Relaxed structures: CuInS2

In CuInS2, every In atom was replaced by Al, Sc, Ga or Bi. Each began in the structure of CuInS2, and the atoms and the lattice relaxed within its symmetry.

CuScS2 (I-42d), relaxed in PBE (GPAW):
{"group": "I-42d", "cell": {"a": 5.461, "c": 11.416}, "sites": [["Cu", "4a", 0, 0, 0], ["S", "8d", 0.2317, 0.25, 0.125], ["Sc", "4b", 0, 0, 0.5]]}

CuBiS2 (I-42d), unstable to distortion according to a learned potential, relaxed in PBE (GPAW):
{"group": "I-42d", "cell": {"a": 5.875, "c": 11.551}, "sites": [["Bi", "4b", 0, 0, 0.5], ["Cu", "4a", 0, 0, 0], ["S", "8d", 0.1907, 0.25, 0.125]]}

CuBiS2 (I-42d), held on the lattice of CuInS2, relaxed in PBE (GPAW):
{"group": "I-42d", "cell": {"a": 5.58, "c": 11.237}, "sites": [["Bi", "4b", 0, 0, 0.5], ["Cu", "4a", 0, 0, 0], ["S", "8d", 0.1828, 0.25, 0.125]]}
